Relaxed structures: La2Pd2In

In La2Pd2In, one Pd atom in 12 was replaced by Ag or Pt. All runs used one cell of 30 atoms, in which the atoms and the lattice relaxed.

La2Pd2In (P4/mbm), relaxed in r2SCAN+SOC:
{"group": "P4/mbm", "cell": {"a": 7.943, "c": 3.938}, "sites": [["In", "2b", 0, 0, 0.5], ["La", "4g", 0.1769, 0.6769, 0], ["Pd", "4h", 0.1275, 0.3725, 0.5]]}

La2Pd2In (P4/mbm), relaxed in HSE06:
{"group": "P4/mbm", "cell": {"a": 7.97, "c": 3.928}, "sites": [["In", "2b", 0, 0, 0.5], ["La", "4g", 0.1769, 0.6769, 0], ["Pd", "4h", 0.1274, 0.3726, 0.5]]}

La2Pd2In (P4/mbm), relaxed in HISS:
{"group": "P4/mbm", "cell": {"a": 7.98, "c": 3.937}, "sites": [["In", "2b", 0, 0, 0.5], ["La", "4g", 0.1777, 0.6777, 0], ["Pd", "4h", 0.1273, 0.3727, 0.5]]}

Ag substituting for Pd in La2Pd2In (P4/mbm), 1 in 12, relaxed in r2SCAN:
{"group": "Amm2", "cell": {"a": 11.855, "b": 11.25, "c": 11.272}, "sites": [["Ag", "2a", 0, 0, 0.8767], ["In", "4d", 0, 0.2493, 0.2495], ["In", "8f", 0.3349, 0.249, 0.7517], ["La", "2b", 0.5, 0, 0.3221], ["La", "2b", 0.5, 0, 0.6787], ["La", "4c", 0.1667, 0, 0.3216], ["La", "4c", 0.1714, 0, 0.6707], ["La", "4e", 0.5, 0.1756, 0.0006], ["La", "8f", 0.1698, 0.1805, 0.0036], ["Pd", "2a", 0, 0, 0.1263], ["Pd", "4c", 0.3305, 0, 0.872], ["Pd", "4c", 0.3331, 0, 0.1267], ["Pd", "4d", 0, 0.1273, 0.4993], ["Pd", "8f", 0.3355, 0.127, 0.4985]]}

Ag substituting for Pd in La2Pd2In (P4/mbm), 1 in 12, relaxed in PBEsol:
{"group": "Amm2", "cell": {"a": 11.756, "b": 11.068, "c": 11.087}, "sites": [["Ag", "2a", 0, 0, 0.8749], ["In", "4d", 0, 0.2493, 0.2495], ["In", "8f", 0.3348, 0.2492, 0.7514], ["La", "2b", 0.5, 0, 0.3237], ["La", "2b", 0.5, 0, 0.6772], ["La", "4c", 0.1666, 0, 0.3235], ["La", "4c", 0.1711, 0, 0.6692], ["La", "4e", 0.5, 0.1739, 0.0004], ["La", "8f", 0.1696, 0.1787, 0.0035], ["Pd", "2a", 0, 0, 0.1272], ["Pd", "4c", 0.3304, 0, 0.8713], ["Pd", "4c", 0.333, 0, 0.1279], ["Pd", "4d", 0, 0.1282, 0.4994], ["Pd", "8f", 0.3358, 0.128, 0.4987]]}

Ag substituting for Pd in La2Pd2In (P4/mbm), 1 in 12, relaxed in r2SCAN+SOC:
{"group": "Amm2", "cell": {"a": 11.853, "b": 11.248, "c": 11.271}, "sites": [["Ag", "2a", 0, 0, 0.8767], ["In", "4d", 0, 0.2493, 0.2495], ["In", "8f", 0.3349, 0.249, 0.7517], ["La", "2b", 0.5, 0, 0.322], ["La", "2b", 0.5, 0, 0.6788], ["La", "4c", 0.1667, 0, 0.3217], ["La", "4c", 0.1714, 0, 0.6707], ["La", "4e", 0.5, 0.1756, 0.0006], ["La", "8f", 0.1698, 0.1804, 0.0037], ["Pd", "2a", 0, 0, 0.1261], ["Pd", "4c", 0.3305, 0, 0.8721], ["Pd", "4c", 0.3331, 0, 0.1265], ["Pd", "4d", 0, 0.1272, 0.4993], ["Pd", "8f", 0.3355, 0.1269, 0.4985]]}

Ag substituting for Pd in La2Pd2In (P4/mbm), 1 in 12, relaxed in HSE06:
{"group": "Amm2", "cell": {"a": 11.817, "b": 11.289, "c": 11.316}, "sites": [["Ag", "2a", 0, 0, 0.8768], ["In", "4d", 0, 0.2491, 0.2494], ["In", "8f", 0.3349, 0.2488, 0.7517], ["La", "2b", 0.5, 0, 0.3221], ["La", "2b", 0.5, 0, 0.6788], ["La", "4c", 0.1667, 0, 0.3216], ["La", "4c", 0.1716, 0, 0.6702], ["La", "4e", 0.5, 0.1755, 0.0005], ["La", "8f", 0.1699, 0.1805, 0.004], ["Pd", "2a", 0, 0, 0.126], ["Pd", "4c", 0.3305, 0, 0.8723], ["Pd", "4c", 0.3333, 0, 0.1266], ["Pd", "4d", 0, 0.1271, 0.4993], ["Pd", "8f", 0.3355, 0.1268, 0.4985]]}

Ag substituting for Pd in La2Pd2In (P4/mbm), 1 in 12, relaxed in HISS:
{"group": "Amm2", "cell": {"a": 11.853, "b": 11.299, "c": 11.327}, "sites": [["Ag", "2a", 0, 0, 0.8773], ["In", "4d", 0, 0.2493, 0.2495], ["In", "8f", 0.3349, 0.2488, 0.7517], ["La", "2b", 0.5, 0, 0.3214], ["La", "2b", 0.5, 0, 0.6796], ["La", "4c", 0.1667, 0, 0.3207], ["La", "4c", 0.1716, 0, 0.671], ["La", "4e", 0.5, 0.1763, 0.0005], ["La", "8f", 0.1699, 0.1813, 0.0039], ["Pd", "2a", 0, 0, 0.1258], ["Pd", "4c", 0.3305, 0, 0.8725], ["Pd", "4c", 0.3333, 0, 0.1265], ["Pd", "4d", 0, 0.127, 0.4991], ["Pd", "8f", 0.3355, 0.1267, 0.4984]]}

Pt substituting for Pd in La2Pd2In (P4/mbm), 1 in 12, relaxed in r2SCAN:
{"group": "Amm2", "cell": {"a": 11.807, "b": 11.24, "c": 11.238}, "sites": [["In", "4d", 0, 0.2476, 0.2486], ["In", "8f", 0.3332, 0.2495, 0.2489], ["La", "2b", 0.5, 0, 0.3225], ["La", "2b", 0.5, 0, 0.6757], ["La", "4c", 0.1651, 0, 0.679], ["La", "4c", 0.1672, 0, 0.3247], ["La", "4e", 0.5, 0.177, 0.9991], ["La", "8f", 0.1655, 0.1757, 0.9983], ["Pd", "2a", 0, 0, 0.1319], ["Pd", "4c", 0.333, 0, 0.1276], ["Pd", "4c", 0.3345, 0, 0.8724], ["Pd", "4d", 0, 0.1276, 0.5008], ["Pd", "8f", 0.3331, 0.1277, 0.5002], ["Pt", "2a", 0, 0, 0.8757]]}

Pt substituting for Pd in La2Pd2In (P4/mbm), 1 in 12, relaxed in PBEsol:
{"group": "Amm2", "cell": {"a": 11.718, "b": 11.055, "c": 11.053}, "sites": [["In", "4d", 0, 0.2482, 0.2491], ["In", "8f", 0.3333, 0.2497, 0.2493], ["La", "2b", 0.5, 0, 0.3242], ["La", "2b", 0.5, 0, 0.6741], ["La", "4c", 0.1654, 0, 0.6769], ["La", "4c", 0.1671, 0, 0.326], ["La", "4e", 0.5, 0.1753, 0.9995], ["La", "8f", 0.1657, 0.1743, 0.9987], ["Pd", "2a", 0, 0, 0.1319], ["Pd", "4c", 0.3331, 0, 0.1284], ["Pd", "4c", 0.3344, 0, 0.8714], ["Pd", "4d", 0, 0.1284, 0.5004], ["Pd", "8f", 0.3332, 0.1286, 0.5], ["Pt", "2a", 0, 0, 0.8741]]}

Pt substituting for Pd in La2Pd2In (P4/mbm), 1 in 12, relaxed in r2SCAN+SOC:
{"group": "Amm2", "cell": {"a": 11.811, "b": 11.234, "c": 11.234}, "sites": [["In", "4d", 0, 0.2482, 0.249], ["In", "8f", 0.3332, 0.2495, 0.2489], ["La", "2b", 0.5, 0, 0.3225], ["La", "2b", 0.5, 0, 0.6757], ["La", "4c", 0.165, 0, 0.679], ["La", "4c", 0.1671, 0, 0.3246], ["La", "4e", 0.5, 0.1771, 0.9991], ["La", "8f", 0.1654, 0.1756, 0.9983], ["Pd", "2a", 0, 0, 0.1314], ["Pd", "4c", 0.3331, 0, 0.1276], ["Pd", "4c", 0.3347, 0, 0.8725], ["Pd", "4d", 0, 0.1275, 0.5006], ["Pd", "8f", 0.3331, 0.1277, 0.5002], ["Pt", "2a", 0, 0, 0.8757]]}

Pt substituting for Pd in La2Pd2In (P4/mbm), 1 in 12, relaxed in HSE06:
{"group": "Amm2", "cell": {"a": 11.774, "b": 11.272, "c": 11.274}, "sites": [["In", "4d", 0, 0.2485, 0.2491], ["In", "8f", 0.3332, 0.2494, 0.249], ["La", "2b", 0.5, 0, 0.3224], ["La", "2b", 0.5, 0, 0.6757], ["La", "4c", 0.1651, 0, 0.6791], ["La", "4c", 0.167, 0, 0.3246], ["La", "4e", 0.5, 0.1771, 0.9992], ["La", "8f", 0.1654, 0.1756, 0.9983], ["Pd", "2a", 0, 0, 0.1311], ["Pd", "4c", 0.333, 0, 0.1276], ["Pd", "4c", 0.3345, 0, 0.8725], ["Pd", "4d", 0, 0.1275, 0.5006], ["Pd", "8f", 0.3331, 0.1277, 0.5002], ["Pt", "2a", 0, 0, 0.8757]]}

Pt substituting for Pd in La2Pd2In (P4/mbm), 1 in 12, relaxed in HISS:
{"group": "Amm2", "cell": {"a": 11.801, "b": 11.284, "c": 11.289}, "sites": [["In", "4d", 0, 0.2489, 0.2493], ["In", "8f", 0.3332, 0.2493, 0.2489], ["La", "2b", 0.5, 0, 0.3216], ["La", "2b", 0.5, 0, 0.6765], ["La", "4c", 0.1649, 0, 0.6799], ["La", "4c", 0.167, 0, 0.3239], ["La", "4e", 0.5, 0.1779, 0.9992], ["La", "8f", 0.1652, 0.1761, 0.9982], ["Pd", "2a", 0, 0, 0.1308], ["Pd", "4c", 0.333, 0, 0.1275], ["Pd", "4c", 0.3345, 0, 0.8727], ["Pd", "4d", 0, 0.1274, 0.5005], ["Pd", "8f", 0.333, 0.1275, 0.5002], ["Pt", "2a", 0, 0, 0.8761]]}
